HfWVTe6 (P3m1)

HfWVTe6 was derived from HfTiVSe6 (P3m1; itself made from HfSe2 by substitution) by replacing Se by Te, then replacing Ti by W.

The geometry is from rev-vdW-DF2 (VASP, 500 eV cutoff) under symmetry constraints. Single-point runs followed with MS-PBEl (VASP). Values from r2SCAN+rVV10 (VASP) follow a separate relaxation.

Computing times, on virtual CPUs of a shared AMD EPYC server
Method | k-points | One run
rev-vdW-DF2 (VASP) | 11×11×2 | not given
MN15-L (VASP) | 11×11×2 | not given
r2SCAN+rVV10 (VASP) | 11×11×2 | not given
MS-PBEl (VASP) | 11×11×2 | not given
HSE06 (VASP) | 6×6×1 | not given
PBEsol+DMFT (w2dynamics) | 10×10×2 | 9.8 min on 8 CPUs
One run is the wall time to compute the 9-atom cell from scratch, at fixed geometry with those k-points, plus any analysis of its bands, orbitals and charges, which differs between methods. DMFT's k-points and times are for primitive cells, which can have fewer atoms, and one run covers its bands and all the iterations of its loop.

A machine-learned potential finds that this structure, once disturbed, distorts and gains at least 68 meV per atom. MS-PBEl is a meta-GGA “made simple”, meant for molecules on metals. The density of states is a broadened average over interpolated bands, and can be 20% or more from the value at the Fermi level itself. The spins were started parallel, and another order may lie lower.

The crystal is trigonal (P3m1). Its primitive cell in fractional coordinates:
a, b, c = 3.729, 3.729, 19.795 Å; α, β, γ = 90°, 90°, 120°
W 0 0 0.6712
V 0 0 0.9972
Te 0.6667 0.3333 0.2372
Te 0.3333 0.6667 0.0807
Te 0.6667 0.3333 0.5835
Te 0.3333 0.6667 0.4261
Te 0.6667 0.3333 0.9137
Te 0.3333 0.6667 0.7589
Hf 0 0 0.3316

Property | Method and value
Formation energy (eV/atom) | rev-vdW-DF2 gives −0.297, r2SCAN+rVV10 gives −0.394
Spin moment per atom (μB) | rev-vdW-DF2 gives 0.14, r2SCAN+rVV10 gives 0.14, MS-PBEl gives 0.15
Volume per atom (Å³) | rev-vdW-DF2 gives 26.49, r2SCAN+rVV10 gives 27.34
Density of states at E_F (states/eV per atom) | rev-vdW-DF2 gives 0.53, r2SCAN+rVV10 gives 0.47, MS-PBEl gives 0.42

It has no band gap in rev-vdW-DF2. Dynamical mean-field theory (PBEsol+DMFT in w2dynamics; U = 4.9 eV and J = 0.64 eV on V d; a static U of 2 eV on Te p) describes the paramagnet at 600 K. Such results depend on U and J, and some true Mott insulators stay metals. The paramagnet is a metal whose quasiparticles are damped, so its mass enhancement is rough. It has a mass enhancement of 1.9 and unscreened d moments of up to 1.4 μB.